Relaxed structures: Ga4As3Sb

In Ga4As3Sb, every Ga atom was replaced by Al or In. Each began in the structure of Ga4As3Sb, and the atoms and the lattice relaxed within its symmetry.

Ga4As3Sb (Pmm2), relaxed in PBEsol (VASP):
{"group": "Pmm2", "cell": {"a": 4.087, "b": 8.186, "c": 5.756}, "sites": [["As", "1a", 0, 0, 0.2494], ["As", "2h", 0.5, 0.2422, 0.7496], ["Ga", "1c", 0.5, 0, 0.4915], ["Ga", "1d", 0.5, 0.5, 0.5271], ["Ga", "2g", 0, 0.2369, 0.9915], ["Sb", "1b", 0, 0.5, 0.2498]]}

In4As3Sb (Pmm2), relaxed in PBEsol (VASP):
{"group": "Pmm2", "cell": {"a": 4.383, "b": 8.789, "c": 6.185}, "sites": [["As", "1a", 0, 0, 0.25], ["As", "2h", 0.5, 0.2424, 0.7495], ["In", "1c", 0.5, 0, 0.492], ["In", "1d", 0.5, 0.5, 0.5263], ["In", "2g", 0, 0.2379, 0.9919], ["Sb", "1b", 0, 0.5, 0.249]]}

Al4As3Sb (Pmm2), held on the lattice of Ga4As3Sb, relaxed in PBEsol (VASP):
{"group": "Pmm2", "cell": {"a": 4.087, "b": 8.187, "c": 5.757}, "sites": [["Al", "1c", 0.5, 0, 0.4911], ["Al", "1d", 0.5, 0.5, 0.5296], ["Al", "2g", 0, 0.2354, 0.9903], ["As", "1a", 0, 0, 0.2509], ["As", "2h", 0.5, 0.2409, 0.7496], ["Sb", "1b", 0, 0.5, 0.2485]]}

Al4As3Sb (Pmm2), held on the lattice of Ga4As3Sb, relaxed in PBE (GPAW):
{"group": "Pmm2", "cell": {"a": 4.16, "b": 8.338, "c": 5.868}, "sites": [["Al", "1c", 0.5, 0, 0.4921], ["Al", "1d", 0.5, 0.5, 0.5272], ["Al", "2g", 0, 0.2362, 0.9911], ["As", "1a", 0, 0, 0.2502], ["As", "2h", 0.5, 0.2417, 0.7497], ["Sb", "1b", 0, 0.5, 0.2491]]}
